Relaxed structures: TiAuGa

Biaxial strain was applied to TiAuGa in the (001) plane. Positive strain is tensile. The atoms and the rest of the lattice relaxed, so that the only stress is the imposed one.

TiAuGa (F-43m), -1.2% biaxial strain in the (001) plane, relaxed in r2SCAN (VASP):
{"group": "I-4m2", "cell": {"a": 4.227, "c": 6.147}, "sites": [["Au", "2d", 0, 0.5, 0.75], ["Ga", "2b", 0, 0, 0.5], ["Ti", "2a", 0, 0, 0]]}

TiAuGa (F-43m), -1.2% biaxial strain in the (001) plane, relaxed in PBEsol (Quantum ESPRESSO):
{"group": "I-4m2", "cell": {"a": 4.204, "c": 6.115}, "sites": [["Au", "2d", 0, 0.5, 0.75], ["Ga", "2b", 0, 0, 0.5], ["Ti", "2a", 0, 0, 0]]}

TiAuGa (F-43m), -1.2% biaxial strain in the (001) plane, relaxed in MS2 (GPAW):
{"group": "I-4m2", "cell": {"a": 4.214, "c": 6.129}, "sites": [["Au", "2d", 0, 0.5, 0.75], ["Ga", "2b", 0, 0, 0.5], ["Ti", "2a", 0, 0, 0]]}

TiAuGa (F-43m), -2.4% biaxial strain in the (001) plane, relaxed in r2SCAN (VASP):
{"group": "I-4m2", "cell": {"a": 4.176, "c": 6.249}, "sites": [["Au", "2d", 0, 0.5, 0.75], ["Ga", "2b", 0, 0, 0.5], ["Ti", "2a", 0, 0, 0]]}

TiAuGa (F-43m), -2.4% biaxial strain in the (001) plane, relaxed in PBEsol (Quantum ESPRESSO):
{"group": "I-4m2", "cell": {"a": 4.153, "c": 6.219}, "sites": [["Au", "2d", 0, 0.5, 0.75], ["Ga", "2b", 0, 0, 0.5], ["Ti", "2a", 0, 0, 0]]}

TiAuGa (F-43m), -2.4% biaxial strain in the (001) plane, relaxed in MS2 (GPAW):
{"group": "I-4m2", "cell": {"a": 4.163, "c": 6.233}, "sites": [["Au", "2d", 0, 0.5, 0.75], ["Ga", "2b", 0, 0, 0.5], ["Ti", "2a", 0, 0, 0]]}

TiAuGa (F-43m), -3.6% biaxial strain in the (001) plane, relaxed in r2SCAN (VASP):
{"group": "I-4m2", "cell": {"a": 4.124, "c": 6.359}, "sites": [["Au", "2d", 0, 0.5, 0.75], ["Ga", "2b", 0, 0, 0.5], ["Ti", "2a", 0, 0, 0]]}

TiAuGa (F-43m), -3.6% biaxial strain in the (001) plane, relaxed in PBEsol (Quantum ESPRESSO):
{"group": "I-4m2", "cell": {"a": 4.102, "c": 6.328}, "sites": [["Au", "2d", 0, 0.5, 0.75], ["Ga", "2b", 0, 0, 0.5], ["Ti", "2a", 0, 0, 0]]}

TiAuGa (F-43m), -3.6% biaxial strain in the (001) plane, relaxed in MS2 (GPAW):
{"group": "I-4m2", "cell": {"a": 4.112, "c": 6.343}, "sites": [["Au", "2d", 0, 0.5, 0.75], ["Ga", "2b", 0, 0, 0.5], ["Ti", "2a", 0, 0, 0]]}

TiAuGa (F-43m), -3.6% biaxial strain in the (001) plane, other dimensions held, relaxed in r2SCAN (VASP):
{"group": "I-4m2", "cell": {"a": 4.124, "c": 6.051}, "sites": [["Au", "2d", 0, 0.5, 0.75], ["Ga", "2b", 0, 0, 0.5], ["Ti", "2a", 0, 0, 0]]}

TiAuGa (F-43m), -3.6% biaxial strain in the (001) plane, other dimensions held, relaxed in PBEsol (Quantum ESPRESSO):
{"group": "I-4m2", "cell": {"a": 4.102, "c": 6.018}, "sites": [["Au", "2d", 0, 0.5, 0.75], ["Ga", "2b", 0, 0, 0.5], ["Ti", "2a", 0, 0, 0]]}

TiAuGa (F-43m), -3.6% biaxial strain in the (001) plane, other dimensions held, relaxed in MS2 (GPAW):
{"group": "I-4m2", "cell": {"a": 4.112, "c": 6.032}, "sites": [["Au", "2d", 0, 0.5, 0.75], ["Ga", "2b", 0, 0, 0.5], ["Ti", "2a", 0, 0, 0]]}
